Relaxed structures: Sn3Ge2Si7

The amount of Al in Sn3Ge2Si7 was varied, by putting it in place of one Sn atom (next to 3 Si and 1 Sn) in cells of 36 and 24 atoms. In each cell the atoms and the lattice relaxed.

Sn3Ge2Si7 (Cm), relaxed in HSE12s:
{"group": "Cm", "cell": {"a": 13.405, "b": 4.046, "c": 11.541, "beta": 114.97}, "sites": [["Ge", "2a", 0.1655, 0, 0.2171], ["Ge", "2a", 0.3216, 0.5, 0.5186], ["Si", "2a", 0.0002, 0, 0.2586], ["Si", "2a", 0.1642, 0.5, 0.569], ["Si", "2a", 0.1707, 0, 0.6857], ["Si", "2a", 0.1774, 0.5, 0.1079], ["Si", "2a", 0.3329, 0, 0.4092], ["Si", "2a", 0.3337, 0.5, 0.0664], ["Si", "2a", 0.4978, 0, 0.3741], ["Sn", "2a", 0.0141, 0.5, 0.8912], ["Sn", "2a", 0.322, 0, 0.9231], ["Sn", "2a", 0.4998, 0.5, 0.7293]]}

Al substituting for Sn (next to 3 Si and 1 Sn) in Sn3Ge2Si7 (Cm), 11.1% Al, relaxed in r2SCAN:
36
Lattice="-6.7216 -5.9709 0.0132 -6.7216 5.9709 0.0132 4.909 0 -10.536" pbc="T T T"
Al -6.444 -1.99 -9.693
Sn 0.219 0.034 -9.72
Sn -6.503 1.956 -9.707
Sn -2.335 3.981 -9.48
Sn -2.52 -3.985 -9.415
Sn -2.52 0.004 -9.415
Sn -3.153 2.052 -7.653
Sn -3.153 5.909 -7.653
Sn -3.202 -1.99 -7.622
Si -5.732 -1.99 -7.282
Si 1.054 0.001 -7.22
Si -5.668 1.989 -7.207
Si -6.129 -3.963 -5.973
Si -6.129 -0.018 -5.973
Si -6.147 3.981 -5.966
Ge -1.779 -1.99 -5.451
Ge -1.765 1.99 -5.457
Ge -8.487 0 -5.444
Si -9.193 -1.99 -4.278
Si -2.479 0.003 -4.293
Si -9.201 1.987 -4.28
Si -4.862 -3.987 -3.923
Si -4.862 0.007 -3.923
Si -4.86 3.981 -3.925
Si -5.458 -1.99 -2.7
Si -12.175 -0.004 -2.671
Si -5.454 1.994 -2.684
Ge -7.876 -1.99 -2.269
Ge -1.156 -0.003 -2.292
Ge -7.878 1.993 -2.278
Si -1.866 -1.99 -1.121
Si -8.615 0.005 -1.129
Si -1.893 1.986 -1.143
Si -4.162 -1.99 -0.688
Si -4.18 2.089 -0.659
Si -10.902 -0.099 -0.646

Al substituting for Sn (next to 3 Si and 1 Sn) in Sn3Ge2Si7 (Cm), 11.1% Al, relaxed in PBEsol:
36
Lattice="-6.7027 -5.9534 0.013 -6.7027 5.9534 0.013 4.895 0 -10.5095" pbc="T T T"
Al -6.4 -1.984 -9.66
Sn 0.218 0.038 -9.694
Sn -6.485 1.946 -9.681
Sn -2.312 3.969 -9.471
Sn -2.522 -3.975 -9.391
Sn -2.522 0.006 -9.391
Sn -3.195 -1.984 -7.598
Sn -3.143 2.06 -7.635
Sn -3.142 5.878 -7.635
Si -5.723 -1.984 -7.255
Si 1.047 0.001 -7.204
Si -5.655 1.983 -7.191
Si -6.107 -3.953 -5.953
Si -6.107 -0.016 -5.953
Si -6.127 3.969 -5.95
Ge -1.772 -1.984 -5.432
Ge -8.461 0 -5.428
Ge -1.758 1.984 -5.441
Si -2.478 -3.973 -4.282
Si -9.169 -1.984 -4.265
Si -2.478 0.004 -4.282
Si -4.848 -3.977 -3.91
Si -4.848 0.008 -3.91
Si -4.844 3.969 -3.918
Si -5.444 -1.984 -2.695
Si -12.142 -0.006 -2.668
Si -5.439 1.991 -2.681
Ge -7.85 -1.984 -2.262
Ge -1.149 -0.005 -2.288
Ge -7.852 1.989 -2.275
Si -1.866 -1.984 -1.121
Si -8.594 0.007 -1.133
Si -1.891 1.977 -1.146
Si -4.158 -1.984 -0.684
Si -4.173 2.087 -0.661
Si -10.876 -0.102 -0.648

Al substituting for Sn (next to 3 Si and 1 Sn) in Sn3Ge2Si7 (Cm), 11.1% Al, relaxed in HSE06:
36
Lattice="-6.7183 -5.9641 0.0137 -6.7183 5.9641 0.0137 4.9075 0 -10.5316" pbc="T T T"
Al -6.437 -1.988 -9.688
Sn 0.218 0.035 -9.716
Sn -6.5 1.953 -9.702
Sn -2.333 3.976 -9.479
Sn -2.518 -3.982 -9.411
Sn -2.518 0.006 -9.411
Sn -3.201 -1.988 -7.619
Sn -3.152 2.053 -7.647
Sn -3.152 5.899 -7.647
Si -5.727 -1.988 -7.279
Si 1.054 0.001 -7.222
Si -5.664 1.987 -7.208
Si -6.121 -3.959 -5.971
Si -6.121 -0.018 -5.971
Si -6.14 3.976 -5.965
Ge -1.777 -1.988 -5.452
Ge -1.762 1.988 -5.456
Ge -8.481 0 -5.442
Si -2.479 -3.979 -4.291
Si -9.189 -1.988 -4.273
Si -2.479 0.003 -4.291
Si -4.859 -3.983 -3.921
Si -4.859 0.007 -3.921
Si -4.857 3.976 -3.924
Si -5.454 -1.988 -2.698
Si -12.167 -0.004 -2.669
Si -5.449 1.992 -2.683
Ge -7.871 -1.988 -2.264
Ge -1.155 -0.004 -2.29
Ge -7.873 1.992 -2.276
Si -1.869 -1.988 -1.118
Si -8.612 0.006 -1.125
Si -1.894 1.982 -1.139
Si -4.165 -1.988 -0.682
Si -4.18 2.085 -0.656
Si -10.898 -0.097 -0.642

Al substituting for Sn (next to 3 Si and 1 Sn) in Sn3Ge2Si7 (Cm), 11.1% Al, relaxed in HSE12s:
36
Lattice="-6.7135 -5.9596 0.0138 -6.7135 5.9596 0.0138 4.9041 0 -10.5234" pbc="T T T"
Al -6.435 -1.987 -9.68
Sn 0.218 0.035 -9.708
Sn -6.495 1.952 -9.694
Sn -2.335 3.973 -9.47
Sn -2.515 -3.979 -9.404
Sn -2.515 0.005 -9.404
Sn -3.198 -1.987 -7.613
Sn -3.15 2.049 -7.641
Sn -3.15 5.897 -7.641
Si -5.722 -1.987 -7.273
Si 1.054 0.001 -7.216
Si -5.659 1.985 -7.203
Si -6.117 -3.956 -5.966
Si -6.117 -0.018 -5.966
Si -6.135 3.973 -5.961
Ge -1.761 1.987 -5.451
Ge -1.776 -1.987 -5.448
Ge -8.474 0 -5.438
Si -2.477 -3.976 -4.288
Si -9.183 -1.987 -4.27
Si -2.477 0.003 -4.288
Si -4.856 -3.979 -3.918
Si -4.855 0.006 -3.918
Si -4.854 3.973 -3.921
Si -5.45 -1.987 -2.695
Si -12.159 -0.004 -2.667
Si -5.445 1.991 -2.681
Ge -7.866 -1.987 -2.262
Ge -1.154 -0.003 -2.288
Ge -7.868 1.99 -2.274
Si -1.867 -1.987 -1.117
Si -8.606 0.006 -1.124
Si -1.892 1.981 -1.138
Si -4.161 -1.987 -0.682
Si -4.176 2.083 -0.655
Si -10.89 -0.097 -0.642

Al substituting for Sn (next to 3 Si and 1 Sn) in Sn3Ge2Si7 (Cm), 16.7% Al, relaxed in r2SCAN:
24
Lattice="6.7191 -1.9865 -0.0173 0.0004 -7.945 -0.002 -1.8062 1.9837 -10.4916" pbc="T T T"
Sn 0.236 -3.976 -9.709
Al 0.282 -0.002 -9.678
Sn 4.389 -1.976 -9.473
Sn 4.217 -5.973 -9.399
Sn 3.561 -3.915 -7.649
Sn 3.521 -0.065 -7.638
Si 0.993 -0.005 -7.273
Si 1.047 -3.969 -7.202
Si 0.595 -5.977 -5.972
Si 0.582 -1.97 -5.97
Ge 4.953 -7.946 -5.466
Ge 4.949 -3.971 -5.452
Si 4.237 -5.962 -4.302
Si 4.242 -1.984 -4.293
Si 1.857 -5.961 -3.92
Si 1.858 -1.986 -3.927
Si 1.271 -3.971 -2.688
Si 1.27 -0.004 -2.687
Ge 5.568 -5.953 -2.299
Ge 5.57 -1.994 -2.289
Si 4.829 -7.944 -1.159
Si 4.827 -3.977 -1.134
Si 2.545 -8.035 -0.667
Si 2.541 -3.883 -0.661

Al substituting for Sn (next to 3 Si and 1 Sn) in Sn3Ge2Si7 (Cm), 16.7% Al, relaxed in PBEsol:
24
Lattice="6.7013 -1.981 -0.0177 0.0007 -7.9217 -0.002 -1.8009 1.978 -10.4636" pbc="T T T"
Sn 0.234 -3.967 -9.683
Al 0.304 -0.001 -9.644
Sn 4.39 -1.967 -9.464
Sn 4.197 -5.958 -9.369
Sn 3.553 -3.889 -7.632
Sn 3.509 -0.08 -7.616
Si 1.041 -3.956 -7.185
Si 0.984 -0.006 -7.246
Si 0.601 -5.957 -5.953
Si 0.582 -1.967 -5.949
Ge 4.945 -7.923 -5.451
Ge 4.936 -3.96 -5.435
Si 4.22 -5.946 -4.292
Si 4.227 -1.976 -4.279
Si 1.853 -5.943 -3.907
Si 1.855 -1.98 -3.916
Si 1.269 -3.958 -2.684
Si 1.264 -0.005 -2.682
Ge 5.559 -5.936 -2.297
Ge 5.557 -1.989 -2.282
Si 4.815 -7.918 -1.16
Si 4.807 -3.968 -1.137
Si 2.535 -8.014 -0.669
Si 2.527 -3.871 -0.66

Al substituting for Sn (next to 3 Si and 1 Sn) in Sn3Ge2Si7 (Cm), 16.7% Al, relaxed in HSE06:
24
Lattice="6.7203 -1.9814 -0.0165 0.0016 -7.9204 -0.0001 -1.8073 1.9803 -10.5018" pbc="T T T"
Sn 0.237 -3.962 -9.716
Al 0.285 0 -9.686
Sn 4.391 -1.968 -9.497
Sn 4.221 -5.954 -9.417
Sn 3.56 -3.897 -7.644
Sn 3.519 -0.066 -7.633
Si 0.993 -0.004 -7.282
Si 1.047 -3.955 -7.213
Si 0.602 -5.957 -5.975
Si 0.588 -1.963 -5.973
Ge 4.96 -7.923 -5.47
Ge 4.954 -3.959 -5.456
Si 4.236 -5.945 -4.303
Si 4.241 -1.977 -4.292
Si 1.858 -5.942 -3.923
Si 1.858 -1.979 -3.931
Si 1.272 -7.924 -2.688
Si 1.273 -3.958 -2.689
Ge 5.57 -5.935 -2.302
Ge 5.571 -1.988 -2.29
Si 4.826 -7.918 -1.156
Si 4.82 -3.965 -1.134
Si 2.542 -8.01 -0.665
Si 2.536 -3.873 -0.66

Al substituting for Sn (next to 3 Si and 1 Sn) in Sn3Ge2Si7 (Cm), 16.7% Al, relaxed in HSE12s:
24
Lattice="6.715 -1.98 -0.0167 0.0014 -7.9155 -0.0002 -1.8056 1.9789 -10.493" pbc="T T T"
Sn 0.237 -3.96 -9.708
Al 0.282 0 -9.678
Sn 4.384 -1.967 -9.487
Sn 4.219 -5.95 -9.41
Sn 3.557 -3.897 -7.638
Sn 3.517 -0.064 -7.627
Si 0.994 -0.004 -7.276
Si 1.047 -3.953 -7.207
Si 0.601 -5.953 -5.971
Si 0.587 -1.962 -5.969
Ge 4.956 -7.918 -5.466
Ge 4.951 -3.956 -5.452
Si 4.233 -5.941 -4.299
Si 4.238 -1.976 -4.289
Si 1.857 -5.938 -3.92
Si 1.857 -1.978 -3.927
Si 1.271 -7.919 -2.686
Si 1.272 -3.956 -2.687
Ge 5.565 -5.931 -2.299
Ge 5.566 -1.986 -2.289
Si 4.822 -7.913 -1.155
Si 4.818 -3.962 -1.133
Si 2.541 -8.004 -0.664
Si 2.535 -3.871 -0.66
